Relaxed structures: Ru3IrO8

One point defect at a time was put into Ru3IrO8: O vacancy (site 3 of 3); B interstitial. The perfect cell has 24 atoms. Its lattice was held, and the atoms relaxed.

Ru3IrO8 (C2/m), relaxed in PBE (VASP):
{"group": "C2/m", "cell": {"a": 9.046, "b": 6.288, "c": 4.524, "beta": 90.01}, "sites": [["Ir", "2d", 0, 0.5, 0.5], ["O", "4i", 0.153, 0, 0.8054], ["O", "4i", 0.1541, 0.5, 0.8091], ["O", "8j", 0.097, 0.2485, 0.3058], ["Ru", "2c", 0, 0, 0.5], ["Ru", "4e", 0.25, 0.25, 0]]}

A neutral O vacancy (site 3 of 3) in Ru3IrO8 (C2/m), 24-atom cell, relaxed in PBE (VASP):
23
Lattice="0 6.2884 0 -4.5224 -3.1442 4.5234 4.5231 -3.1442 4.5241" pbc="T T T"
O -0.909 1.547 1.405
O -0.909 4.741 1.405
Ru -0.012 0 2.29
Ir -0.023 3.144 2.274
O 0.861 -1.579 3.176
O 0.861 1.579 3.176
O -1.4 0 3.657
O 3.113 0 3.677
O -1.41 3.144 3.67
O 3.129 3.144 3.654
Ru -2.274 -1.572 4.532
Ru 2.255 -1.607 4.535
Ru -2.274 1.572 4.532
Ru 2.255 1.607 4.535
O -3.15 -3.144 5.414
O -3.138 0 5.402
O 1.391 0 5.399
O -0.837 -1.574 5.871
O -0.837 1.574 5.871
Ir 0.087 -3.144 6.697
Ru 0.015 0 6.768
O 0.911 -4.714 7.623
O 0.911 -1.574 7.623

A neutral B interstitial in Ru3IrO8 (C2/m), 24-atom cell, relaxed in PBE (VASP):
{"group": "C2", "cell": {"a": 12.793, "b": 6.288, "c": 9.046, "beta": 134.99}, "sites": [["B", "2a", 0, 0.6235, 0], ["Ir", "4c", 0.2471, 0.9975, 0.2554], ["O", "4c", 0.0724, 0.5067, 0.1957], ["O", "4c", 0.0902, 0.0025, 0.7375], ["O", "4c", 0.0947, 0.0009, 0.2578], ["O", "4c", 0.1032, 0.4975, 0.7566], ["O", "4c", 0.1244, 0.7425, 0.0505], ["O", "4c", 0.1483, 0.7468, 0.5583], ["O", "4c", 0.1543, 0.2484, 0.5495], ["O", "4c", 0.1607, 0.2469, 0.0624], ["Ru", "4c", 0.0006, 0.7539, 0.2643], ["Ru", "4c", 0.0087, 0.2489, 0.7588], ["Ru", "4c", 0.2378, 0.9934, 0.7394]]}
